Relaxed structures: PbBi4Te7

A uniaxial stress strained PbBi4Te7 along [11-20]. Positive strain is tensile. Indices refer to the conventional cell of the ordered crystal (P-3m1). The atoms and the rest of the lattice relaxed, so that the only stress is the imposed one.

PbBi4Te7 (P-3m1), relaxed in PBE+D3(BJ) (VASP):
{"group": "P-3m1", "cell": {"a": 4.416, "c": 23.873}, "sites": [["Bi", "2d", "1/3", "2/3", 0.166], ["Bi", "2d", "1/3", "2/3", 0.4159], ["Pb", "1a", 0, 0, 0], ["Te", "1b", 0, 0, 0.5], ["Te", "2c", 0, 0, 0.2376], ["Te", "2d", "1/3", "2/3", 0.6561], ["Te", "2d", "1/3", "2/3", 0.9183]]}

PbBi4Te7 (P-3m1), +0.8% uniaxial strain along [11-20], relaxed in PBE+D3(BJ) (VASP):
{"group": "C2/m", "cell": {"a": 7.634, "b": 4.449, "c": 23.8, "beta": 90.28}, "sites": [["Bi", "4i", 0.1666, 0.5, 0.8339], ["Bi", "4i", 0.1667, 0.5, 0.5841], ["Pb", "2a", 0, 0, 0], ["Te", "2c", 0, 0, 0.5], ["Te", "4i", 0.0001, 0, 0.2376], ["Te", "4i", 0.1666, 0.5, 0.3439], ["Te", "4i", 0.1667, 0.5, 0.0817]]}

PbBi4Te7 (P-3m1), +1.6% uniaxial strain along [11-20], relaxed in PBE+D3(BJ) (VASP):
{"group": "C2/m", "cell": {"a": 7.619, "b": 4.484, "c": 23.722, "beta": 90.58}, "sites": [["Bi", "4i", 0.1664, 0.5, 0.8338], ["Bi", "4i", 0.1667, 0.5, 0.5842], ["Pb", "2a", 0, 0, 0], ["Te", "2c", 0, 0, 0.5], ["Te", "4i", 0.0002, 0, 0.2377], ["Te", "4i", 0.1666, 0.5, 0.3439], ["Te", "4i", 0.1667, 0.5, 0.0818]]}

PbBi4Te7 (P-3m1), +2.4% uniaxial strain along [11-20], relaxed in PBE+D3(BJ) (VASP):
{"group": "C2/m", "cell": {"a": 7.603, "b": 4.519, "c": 23.646, "beta": 90.88}, "sites": [["Bi", "4i", 0.1663, 0.5, 0.8338], ["Bi", "4i", 0.1668, 0.5, 0.5842], ["Pb", "2a", 0, 0, 0], ["Te", "2c", 0, 0, 0.5], ["Te", "4i", 0.0003, 0, 0.2377], ["Te", "4i", 0.1666, 0.5, 0.3439], ["Te", "4i", 0.1668, 0.5, 0.0818]]}

PbBi4Te7 (P-3m1), +2.4% uniaxial strain along [11-20], other dimensions held, relaxed in PBE+D3(BJ) (VASP):
{"group": "C2/m", "cell": {"a": 7.644, "b": 4.519, "c": 23.888, "beta": 90.0}, "sites": [["Bi", "4i", 0.1653, 0.5, 0.5838], ["Bi", "4i", 0.169, 0.5, 0.8345], ["Pb", "2a", 0, 0, 0], ["Te", "2c", 0, 0, 0.5], ["Te", "4i", 0.004, 0, 0.7637], ["Te", "4i", 0.1659, 0.5, 0.0815], ["Te", "4i", 0.1699, 0.5, 0.345]]}
